Relaxed structures: K2NaCrF6

One point defect at a time was put into K2NaCrF6: K vacancy; F interstitial. The perfect cell has 30 atoms. Its lattice was held, and the atoms relaxed.

A neutral K vacancy in K2NaCrF6 (Fm-3m), 30-atom cell, spin-polarized, relaxed in r2SCAN:
{"group": "I-4m2", "cell": {"a": 5.823, "c": 24.703}, "sites": [["Cr", "2d", 0, 0.5, 0.75], ["Cr", "4f", 0, 0.5, 0.0847], ["F", "4f", 0, 0.5, 0.0104], ["F", "4f", 0, 0.5, 0.1611], ["F", "4f", 0, 0.5, 0.6732], ["F", "8h", 0.2306, 0.2694, 0.75], ["F", "16j", 0.2231, 0.2672, 0.0875], ["K", "2a", 0, 0, 0], ["K", "4e", 0, 0, 0.167], ["K", "4e", 0, 0, 0.3365], ["Na", "2c", 0, 0.5, 0.25], ["Na", "4f", 0, 0.5, 0.5794]]}

A neutral K vacancy in K2NaCrF6 (Fm-3m), 30-atom cell, spin-polarized, relaxed in PBEsol:
{"group": "I-4m2", "cell": {"a": 5.836, "c": 24.758}, "sites": [["Cr", "2a", 0, 0, 0], ["Cr", "4e", 0, 0, 0.3352], ["F", "4e", 0, 0, 0.0762], ["F", "4e", 0, 0, 0.2609], ["F", "4e", 0, 0, 0.4115], ["F", "8g", 0.2287, 0.2287, 0], ["F", "16j", 0.222, 0.2324, 0.3379], ["K", "2c", 0, 0.5, 0.25], ["K", "4f", 0, 0.5, 0.0836], ["K", "4f", 0, 0.5, 0.5876], ["Na", "2b", 0, 0, 0.5], ["Na", "4e", 0, 0, 0.1714]]}

A neutral F interstitial in K2NaCrF6 (Fm-3m), 30-atom cell, spin-polarized, relaxed in r2SCAN:
31
Lattice="0 -4.1172 -4.1172 0 -4.1172 4.1172 -12.3515 4.1172 0" pbc="T T T"
F -4.091 -4.101 -2.207
K -10.436 -2.062 -2.21
K -6.033 -2.062 -2.21
F -8.234 0.175 -2.241
K -2.059 -2.039 -2.059
F -0.026 -4.101 -1.91
F -4.011 -6.308 0
F -0.008 -6.004 0.001
F -10.083 -4.467 0
F -6.386 -4.467 0
Na -12.323 -4.081 0
Na -4.146 -4.081 0
F -1.934 -4.137 0
Cr -0.031 -4.103 0
Cr -8.234 -3.92 0
F -9.327 -2.362 0
F -7.142 -2.362 0
F -0.106 -2.19 0
F -4.11 -1.887 -0.001
Na -8.234 -0.225 0
Cr -4.086 0.014 0
F -2.184 -0.02 0
F -10.478 0.124 0
F -5.991 0.124 0
F -8.234 2.403 0
F -0.026 -4.099 1.91
K -2.059 -2.039 2.059
F -4.091 -4.099 2.207
K -10.436 -2.062 2.21
K -6.033 -2.062 2.21
F -8.234 0.175 2.241
